Relaxed structures: ZrS

Films of ZrS with (110) faces were cut to different thicknesses. Each has the bulk's composition, and bare surfaces. The in-plane lattice was held at the bulk's, and all atoms relaxed.

The (110) surface of ZrS (P4/nmm), 5.1 Å film, relaxed in PBE (Quantum ESPRESSO):
8
Lattice="5.542 0 0 0 5.1014 0 0 0 15.5504" pbc="T T F"
S 4.087 1.275 6.197
S 1.456 3.826 6.197
Zr 1.199 1.275 6.779
Zr 4.343 3.826 6.779
Zr 4.343 1.275 8.772
Zr 1.199 3.826 8.772
S 1.456 1.275 9.353
S 4.087 3.826 9.353

The (110) surface of ZrS (P4/nmm), 7.7 Å film, relaxed in PBE (Quantum ESPRESSO):
12
Lattice="5.542 0 0 0 5.1014 0 0 0 18.1008" pbc="T T F"
S 4.05 1.275 6.264
S 1.492 3.826 6.264
Zr 1.093 1.275 6.713
Zr 4.449 3.826 6.713
S 1.785 1.275 9.05
Zr 4.413 1.275 9.05
Zr 1.129 3.826 9.05
S 3.757 3.826 9.05
Zr 1.093 1.275 11.387
Zr 4.449 3.826 11.387
S 4.05 1.275 11.837
S 1.492 3.826 11.837

The (110) surface of ZrS (P4/nmm), 10.2 Å film, relaxed in PBE (Quantum ESPRESSO):
16
Lattice="5.542 0 0 0 5.1014 0 0 0 20.6511" pbc="T T F"
S 4.063 1.275 6.166
S 1.479 3.826 6.166
Zr 1.142 1.275 6.68
Zr 4.4 3.826 6.68
Zr 4.448 1.275 8.825
Zr 1.094 3.826 8.825
S 1.566 1.275 9.157
S 3.976 3.826 9.157
S 3.976 1.275 11.494
S 1.566 3.826 11.494
Zr 1.094 1.275 11.826
Zr 4.448 3.826 11.826
Zr 4.4 1.275 13.971
Zr 1.142 3.826 13.971
S 1.479 1.275 14.486
S 4.063 3.826 14.486
